Computed properties of Ta2RuPt (Cmmm)

Ta2RuPt was modelled from V2RuPt (Cmmm) by replacing V by Ta.

Structure relaxed by r2SCAN in the program VASP. Also run on that structure: all-electron WC (FLEUR). Relaxed separately: PBEsol (VASP) and the machine-learned potential SevenNet-0.

Computing times, on virtual CPUs of a shared Intel Xeon server
Method | k-points | One run
r2SCAN (VASP) | 7×7×9 | not given
r2SCAN (GPAW) | 7×7×9 | 4.4 min on 8 CPUs
PBEsol (VASP) | 7×7×9 | not given
WC (FLEUR) | 7×7×9 | not given
OFR2 (VASP) | 7×7×9 | not given
SevenNet-0 | n/a | under 1 s on 1 CPU
One run is the wall time to compute the 8-atom cell from scratch, at fixed geometry with those k-points, plus any analysis of its bands, orbitals and charges, which differs between methods.

The density of states is a broadened average over interpolated bands, and can be 20% or more from the value at the Fermi level itself.

The crystal is orthorhombic (Cmmm). Its primitive cell in POSCAR format:
Ta2RuPt
1.0
3.7828 -4.0642 0
3.7828 4.0642 0
0 0 4.1732
Ta Ru Pt
4 2 2
Direct
0 0 0
0.5 0.5 0
0.7791 0.2209 0.5
0.2209 0.7791 0.5
0.2791 0.2791 0.5
0.7209 0.7209 0.5
0 0.5 0
0.5 0 0

Method | Formation energy (eV/atom) | Volume per atom (Å³) | Bulk modulus (GPa) | Density of states within 0.4 eV of E_F (states/eV per atom)
r2SCAN | −0.521 | 16.04 | n/a | 0.54
PBEsol | −0.478 | 15.73 | n/a | 0.61
SevenNet-0 | −0.466 | 16.36 | 168 | n/a
WC | n/a | n/a | n/a | 0.59

It has no band gap in r2SCAN.

At 0 K, SevenNet-0 finds it unstable, with imaginary vibration at the zone centre (down to 53i cm⁻¹).